Relaxed structures: CdZn4Se5

Biaxial strain was applied to CdZn4Se5 in the (001) plane. Positive strain is tensile. The atoms and the rest of the lattice relaxed, so that the only stress is the imposed one.

CdZn4Se5 (I-4m2), relaxed in LDA (CP2K):
{"group": "I-4m2", "cell": {"a": 4.004, "c": 28.539}, "sites": [["Cd", "2b", 0, 0, 0.5], ["Se", "2c", 0, 0.5, 0.25], ["Se", "4f", 0, 0.5, 0.0577], ["Se", "4f", 0, 0.5, 0.6537], ["Zn", "4e", 0, 0, 0.1055], ["Zn", "4e", 0, 0, 0.2981]]}

CdZn4Se5 (I-4m2), -2.4% biaxial strain in the (001) plane, relaxed in PBE (VASP):
{"group": "I-4m2", "cell": {"a": 4.013, "c": 30.105}, "sites": [["Cd", "2b", 0, 0, 0.5], ["Se", "2c", 0, 0.5, 0.25], ["Se", "4f", 0, 0.5, 0.0575], ["Se", "4f", 0, 0.5, 0.6536], ["Zn", "4e", 0, 0, 0.1054], ["Zn", "4e", 0, 0, 0.2982]]}

CdZn4Se5 (I-4m2), -2.4% biaxial strain in the (001) plane, relaxed in LDA (CP2K):
{"group": "I-4m2", "cell": {"a": 3.908, "c": 29.366}, "sites": [["Cd", "2b", 0, 0, 0.5], ["Se", "2c", 0, 0.5, 0.25], ["Se", "4f", 0, 0.5, 0.0576], ["Se", "4f", 0, 0.5, 0.6536], ["Zn", "4e", 0, 0, 0.1054], ["Zn", "4e", 0, 0, 0.2982]]}

CdZn4Se5 (I-4m2), -1.2% biaxial strain in the (001) plane, relaxed in PBE (VASP):
{"group": "I-4m2", "cell": {"a": 4.062, "c": 29.698}, "sites": [["Cd", "2b", 0, 0, 0.5], ["Se", "2c", 0, 0.5, 0.25], ["Se", "4f", 0, 0.5, 0.0576], ["Se", "4f", 0, 0.5, 0.6537], ["Zn", "4e", 0, 0, 0.1054], ["Zn", "4e", 0, 0, 0.2982]]}

CdZn4Se5 (I-4m2), -1.2% biaxial strain in the (001) plane, relaxed in LDA (CP2K):
{"group": "I-4m2", "cell": {"a": 3.956, "c": 28.956}, "sites": [["Cd", "2b", 0, 0, 0.5], ["Se", "2c", 0, 0.5, 0.25], ["Se", "4f", 0, 0.5, 0.0577], ["Se", "4f", 0, 0.5, 0.6537], ["Zn", "4e", 0, 0, 0.1055], ["Zn", "4e", 0, 0, 0.2981]]}

CdZn4Se5 (I-4m2), +1.2% biaxial strain in the (001) plane, relaxed in PBE (VASP):
{"group": "I-4m2", "cell": {"a": 4.161, "c": 28.87}, "sites": [["Cd", "2b", 0, 0, 0.5], ["Se", "2c", 0, 0.5, 0.25], ["Se", "4f", 0, 0.5, 0.0576], ["Se", "4f", 0, 0.5, 0.6537], ["Zn", "4e", 0, 0, 0.1055], ["Zn", "4e", 0, 0, 0.2982]]}

CdZn4Se5 (I-4m2), +1.2% biaxial strain in the (001) plane, relaxed in LDA (CP2K):
{"group": "I-4m2", "cell": {"a": 4.052, "c": 28.111}, "sites": [["Cd", "2b", 0, 0, 0.5], ["Se", "2c", 0, 0.5, 0.25], ["Se", "4f", 0, 0.5, 0.0578], ["Se", "4f", 0, 0.5, 0.6537], ["Zn", "4e", 0, 0, 0.1056], ["Zn", "4e", 0, 0, 0.2981]]}

CdZn4Se5 (I-4m2), +2.4% biaxial strain in the (001) plane, relaxed in PBE (VASP):
{"group": "I-4m2", "cell": {"a": 4.21, "c": 28.449}, "sites": [["Cd", "2b", 0, 0, 0.5], ["Se", "2c", 0, 0.5, 0.25], ["Se", "4f", 0, 0.5, 0.0577], ["Se", "4f", 0, 0.5, 0.6537], ["Zn", "4e", 0, 0, 0.1055], ["Zn", "4e", 0, 0, 0.2982]]}

CdZn4Se5 (I-4m2), +2.4% biaxial strain in the (001) plane, relaxed in LDA (CP2K):
{"group": "I-4m2", "cell": {"a": 4.1, "c": 27.674}, "sites": [["Cd", "2b", 0, 0, 0.5], ["Se", "2c", 0, 0.5, 0.25], ["Se", "4f", 0, 0.5, 0.0579], ["Se", "4f", 0, 0.5, 0.6538], ["Zn", "4e", 0, 0, 0.1056], ["Zn", "4e", 0, 0, 0.2981]]}

CdZn4Se5 (I-4m2), +2.4% biaxial strain in the (001) plane, other dimensions held, relaxed in PBE (VASP):
{"group": "I-4m2", "cell": {"a": 4.21, "c": 29.286}, "sites": [["Cd", "2b", 0, 0, 0.5], ["Se", "2c", 0, 0.5, 0.25], ["Se", "4f", 0, 0.5, 0.0575], ["Se", "4f", 0, 0.5, 0.6536], ["Zn", "4e", 0, 0, 0.1054], ["Zn", "4e", 0, 0, 0.2982]]}

CdZn4Se5 (I-4m2), +2.4% biaxial strain in the (001) plane, other dimensions held, relaxed in LDA (CP2K):
{"group": "I-4m2", "cell": {"a": 4.1, "c": 28.539}, "sites": [["Cd", "2b", 0, 0, 0.5], ["Se", "2c", 0, 0.5, 0.25], ["Se", "4f", 0, 0.5, 0.0577], ["Se", "4f", 0, 0.5, 0.6537], ["Zn", "4e", 0, 0, 0.1055], ["Zn", "4e", 0, 0, 0.2981]]}
